Relaxed structures: ScAgSn

In ScAgSn, one Sn atom in 9 (next to 6 Ag and 3 Sc) was replaced by Al or In. All runs used one cell of 27 atoms, in which the atoms and the lattice relaxed.

Al substituting for Sn (next to 6 Ag and 3 Sc) in ScAgSn (P31m), 1 in 9, relaxed in r2SCAN:
{"group": "R3m", "cell": {"a": 12.348, "c": 12.887}, "sites": [["Ag", "9b", 0.0803, 0.1606, 0.8213], ["Ag", "9b", 0.0805, 0.161, 0.5119], ["Ag", "9b", 0.0823, 0.1645, 0.1668], ["Al", "3a", 0, 0, 0.6664], ["Sc", "9b", 0.1894, 0.3789, 0.9998], ["Sc", "9b", 0.1894, 0.3789, 0.6671], ["Sc", "9b", 0.1915, 0.3831, 0.3332], ["Sn", "3a", 0, 0, 0.3371], ["Sn", "3a", 0, 0, 0.9965], ["Sn", "18c", 0.001, 0.3337, 0.5]]}

Al substituting for Sn (next to 6 Ag and 3 Sc) in ScAgSn (P31m), 1 in 9, relaxed in PBEsol:
{"group": "R3m", "cell": {"a": 12.207, "c": 12.787}, "sites": [["Ag", "9b", 0.0802, 0.1605, 0.822], ["Ag", "9b", 0.0804, 0.1608, 0.5109], ["Ag", "9b", 0.082, 0.1641, 0.1668], ["Al", "3a", 0, 0, 0.6663], ["Sc", "9b", 0.189, 0.378, 0.9999], ["Sc", "9b", 0.1895, 0.3789, 0.6672], ["Sc", "9b", 0.1908, 0.3816, 0.3332], ["Sn", "3a", 0, 0, 0.3369], ["Sn", "3a", 0, 0, 0.9964], ["Sn", "18c", 0.001, 0.3338, 0.5001]]}

In substituting for Sn (next to 6 Ag and 3 Sc) in ScAgSn (P31m), 1 in 9, relaxed in r2SCAN:
{"group": "R3m", "cell": {"a": 12.388, "c": 12.971}, "sites": [["Ag", "9b", 0.0823, 0.1645, 0.1663], ["Ag", "9b", 0.0823, 0.1645, 0.8313], ["Ag", "9b", 0.0824, 0.1647, 0.5018], ["In", "3a", 0, 0, 0.6665], ["Sc", "9b", 0.1881, 0.3762, 0.6667], ["Sc", "9b", 0.1893, 0.3786, 0.0003], ["Sc", "9b", 0.1895, 0.3791, 0.3335], ["Sn", "3a", 0, 0, 0.3343], ["Sn", "3a", 0, 0, 0.9987], ["Sn", "18c", 0.0002, 0.3334, 0.8335]]}

In substituting for Sn (next to 6 Ag and 3 Sc) in ScAgSn (P31m), 1 in 9, relaxed in PBEsol:
{"group": "R3m", "cell": {"a": 12.243, "c": 12.875}, "sites": [["Ag", "9b", 0.082, 0.1641, 0.8318], ["Ag", "9b", 0.0821, 0.1642, 0.5012], ["Ag", "9b", 0.0821, 0.1642, 0.1663], ["In", "3a", 0, 0, 0.6664], ["Sc", "9b", 0.1881, 0.3762, 0.6668], ["Sc", "9b", 0.189, 0.378, 0.0003], ["Sc", "9b", 0.1892, 0.3784, 0.3334], ["Sn", "3a", 0, 0, 0.3339], ["Sn", "3a", 0, 0, 0.9989], ["Sn", "18c", 0.0001, 0.3333, 0.8335]]}
